Computed properties of GaAl2B3N6 (Cm)

The starting structure is that of AlN (P6_3mc), with 1/2 of the Al replaced by B and 1/6 of the Al replaced by Ga in one ordered arrangement.

We optimised the atoms and lattice with plane-wave PBEsol in VASP, keeping the symmetry. We then ran the hybrid HSE06@PBE (GPAW) on the result. For comparison we relaxed it with the machine-learned potential SevenNet-0+D3(BJ).

Computing times, on virtual CPUs of a shared server
Method | k-points | One run
PBEsol (VASP) | 9×9×4 | not given
r2SCAN (VASP) | 9×9×4 | not given
HSE06@PBE (GPAW) | 5×5×2 | 5.3 min on 2 CPUs
SevenNet-0+D3(BJ) | n/a | under 1 s on 1 CPU
One run is the wall time to compute the 12-atom cell from scratch, at fixed geometry with those k-points, plus any analysis of its bands, orbitals and charges, which differs between methods.

The HSE06@PBE k-mesh misses a band edge, which was reached by a step of 0.09 eV along the PBEsol bands.

data_GaAl2B3N6
_symmetry_space_group_name_H-M 'Cm'
_symmetry_Int_Tables_number 8
_cell_length_a 10.572
_cell_length_b 2.828
_cell_length_c 6.834
_cell_angle_alpha 90
_cell_angle_beta 105.12
_cell_angle_gamma 90
loop_
_atom_site_label
_atom_site_fract_x
_atom_site_fract_y
_atom_site_fract_z
B1 0.0522 0 0.6305
B2 0.4491 0 0.883
B3 0.7118 0 0.927
N1 0.2642 0 0.3961
N2 0.9994 0 0.3857
N3 0.944 0 0.7566
N4 0.637 0 0.6993
N5 0.5904 0 0.0378
N6 0.3116 0 0.983
Al1 0.3938 0 0.2742
Al2 0.1106 0 0.2142
Ga1 0.7759 0 0.5724

Band gap (eV): PBEsol gives 4.06, HSE06@PBE gives 5.61
Formation energy (eV/atom): PBEsol gives −0.958, SevenNet-0+D3(BJ) gives −0.957
Volume per atom (Å³): PBEsol gives 8.22, SevenNet-0+D3(BJ) gives 8.21
Bulk modulus (GPa): SevenNet-0+D3(BJ) gives 252

In PBEsol the gap is indirect; the valence edge is mainly N p.

At 0 K, SevenNet-0+D3(BJ) finds no imaginary vibration in a supercell of 48 atoms.